Relaxed structures: In4Te3S

Biaxial strain was applied to In4Te3S in the (001) plane. Positive strain is tensile. Indices refer to the conventional cell of the ordered crystal (Cmmm). The atoms and the rest of the lattice relaxed, so that the only stress is the imposed one.

In4Te3S (Cmmm), -0.8% biaxial strain in the (001) plane, relaxed in PBE (VASP):
{"group": "Cmmm", "cell": {"a": 7.058, "b": 12.018, "c": 12.036}, "sites": [["In", "4g", 0.2491, 0, 0], ["In", "4h", 0.2351, 0.5, 0.5], ["In", "8m", 0.25, 0.25, 0.261], ["S", "4j", 0, 0.3414, 0.5], ["Te", "4i", 0, 0.1863, 0], ["Te", "4k", 0, 0, 0.3214], ["Te", "4l", 0, 0.5, 0.1855]]}

In4Te3S (Cmmm), +0.8% biaxial strain in the (001) plane, relaxed in PBE (VASP):
{"group": "Cmmm", "cell": {"a": 7.172, "b": 12.212, "c": 11.909}, "sites": [["In", "4g", 0.2486, 0, 0], ["In", "4h", 0.2341, 0.5, 0.5], ["In", "8m", 0.25, 0.25, 0.2612], ["S", "4j", 0, 0.3447, 0.5], ["Te", "4i", 0, 0.1829, 0], ["Te", "4k", 0, 0, 0.3211], ["Te", "4l", 0, 0.5, 0.1856]]}

In4Te3S (Cmmm), +1.6% biaxial strain in the (001) plane, relaxed in PBE (VASP):
{"group": "Cmmm", "cell": {"a": 7.229, "b": 12.309, "c": 11.851}, "sites": [["In", "4g", 0.2483, 0, 0], ["In", "4h", 0.2337, 0.5, 0.5], ["In", "8m", 0.25, 0.25, 0.2613], ["S", "4j", 0, 0.3463, 0.5], ["Te", "4i", 0, 0.1812, 0], ["Te", "4k", 0, 0, 0.3211], ["Te", "4l", 0, 0.5, 0.1856]]}

In4Te3S (Cmmm), +1.6% biaxial strain in the (001) plane, other dimensions held, relaxed in PBE (VASP):
{"group": "Cmmm", "cell": {"a": 7.229, "b": 12.309, "c": 11.971}, "sites": [["In", "4g", 0.2487, 0, 0], ["In", "4h", 0.2337, 0.5, 0.5], ["In", "8m", 0.25, 0.25, 0.2605], ["S", "4j", 0, 0.3464, 0.5], ["Te", "4i", 0, 0.1811, 0], ["Te", "4k", 0, 0, 0.3225], ["Te", "4l", 0, 0.5, 0.1842]]}
